Crystal record: CsRbCu2S4 (Amm2)

CsRbCu2S4 was modelled from CsCuO2 (Cmcm) by replacing O by S, then making a 1 + 1 superlattice of Cs and Rb (001) planes.

r2SCAN: meta-GGA DFT (VASP), gave the structure
HSE06: hybrid DFT (Quantum ESPRESSO), at the r2SCAN geometry
PBEsol: plane-wave DFT (GPAW), relaxed for itself
PET-OMAD-S: machine-learned potential, relaxed for itself

Computing times, on virtual CPUs of a shared server
Method | k-points | One run
r2SCAN (VASP) | 5×4×5 | not given
r2SCAN (GPAW) | 5×4×5 | 9.3 min on 8 CPUs
PBEsol (GPAW) | 5×4×5 | 3.1 min on 2 CPUs
r2SCAN+D3(BJ) (GPAW) | 5×4×5 | 12 min on 8 CPUs
HSE06 (Quantum ESPRESSO) | 3×3×3 | not given
PET-OMAD-S | n/a | under 1 s on 1 CPU
One run is the wall time to compute the 8-atom cell from scratch, at fixed geometry with those k-points, plus any analysis of its bands, orbitals and charges, which differs between methods.

The HSE06 k-mesh misses a band edge, which was reached by a step of 0.32 eV along the r2SCAN bands. The formation energy's elemental references include the S8 molecule.

The crystal is orthorhombic (Amm2). Its primitive cell in POSCAR format:
CsRbCu2S4
1.0
-2.4865 5.4916 0
0 0 6.6411
7.3946 0.0394 0
S Cu Rb Cs
4 2 1 1
Direct
0.1069 0.0017 0.2138
0.8936 0.9958 0.7872
0.8936 0.5042 0.7872
0.1069 0.4983 0.2138
0.0021 0.75 0.0042
0.9984 0.25 0.9968
0.3299 0.75 0.6598
0.6686 0.25 0.3371

Band gap (eV): r2SCAN gives 1.04, HSE06 gives 1.57, PBEsol gives 0.79
Formation energy (eV/atom): r2SCAN gives −0.696, PBEsol gives −0.580, PET-OMAD-S gives −0.572
Volume per atom (Å³): r2SCAN gives 33.79, PBEsol gives 32.74, PET-OMAD-S gives 32.43
Harmonic-mean electron mass (m_e): r2SCAN gives 0.861, PBEsol gives 0.908

In r2SCAN the gap is indirect; the valence edge is mainly S p and Cu d; the conduction edge is mainly S p and Cu d.

At 0 K, PET-OMAD-S finds almost no stiffness against one strain.